Relaxed structures: HfZr2TiO8

One point defect at a time was put into HfZr2TiO8: Ti-on-Zr antisite (8-fold site); Hf-on-Zr antisite (8-fold site); Zr vacancy (4-fold site). The perfect cell has 24 atoms. Its lattice was held, and the atoms relaxed.

A neutral Ti-on-Zr antisite (8-fold site) in HfZr2TiO8 (I-4), 24-atom cell, relaxed in PBEsol (VASP):
24
Lattice="0 3.543 -5.1797 0 -3.543 -5.1797 -7.086 0 0" pbc="T T T"
O -5.322 -0.201 -8.754
O -1.768 0.14 -8.677
Ti -5.315 -1.772 -7.758
Ti -1.772 -1.772 -7.757
O -6.956 -1.77 -6.868
O -3.673 -1.773 -6.868
O -3.346 1.764 -6.785
O -0.197 1.779 -6.785
O -1.785 -0.355 -6.15
O -5.303 0.255 -6.167
Hf -3.527 0.015 -5.177
Zr -0.022 0.01 -5.179
Zr -3.521 3.533 -5.179
Hf -0.016 3.528 -5.177
O -6.826 -1.784 -4.203
O -3.803 -1.759 -4.203
O -3.179 1.763 -4.2
O -0.364 1.78 -4.2
O -5.307 0.201 -3.574
O -1.775 -0.14 -3.497
Zr -5.315 -1.772 -2.598
Ti -1.772 -1.772 -2.598
O -5.326 -0.255 -0.988
O -1.758 0.355 -0.971

A neutral Hf-on-Zr antisite (8-fold site) in HfZr2TiO8 (I-4), 24-atom cell, relaxed in PBEsol (VASP):
24
Lattice="0 3.543 -5.1797 0 -3.543 -5.1797 -7.086 0 0" pbc="T T T"
O -5.32 -0.194 -8.743
O -1.767 0.179 -8.724
Ti -5.315 -1.772 -7.765
Hf -1.772 -1.772 -7.767
O -6.906 -1.775 -6.814
O -3.723 -1.768 -6.814
O -3.349 1.766 -6.797
O -0.194 1.777 -6.797
O -1.782 -0.305 -6.152
O -5.304 0.282 -6.157
Hf -3.54 0.004 -5.18
Zr -0.004 0.003 -5.18
Zr -3.539 3.54 -5.18
Hf -0.003 3.539 -5.18
O -6.804 -1.783 -4.206
O -3.825 -1.76 -4.206
O -3.238 1.761 -4.203
O -0.305 1.782 -4.203
O -5.309 0.194 -3.564
O -1.776 -0.179 -3.544
Zr -5.315 -1.772 -2.593
Ti -1.772 -1.772 -2.594
O -5.325 -0.282 -0.978
O -1.761 0.305 -0.973
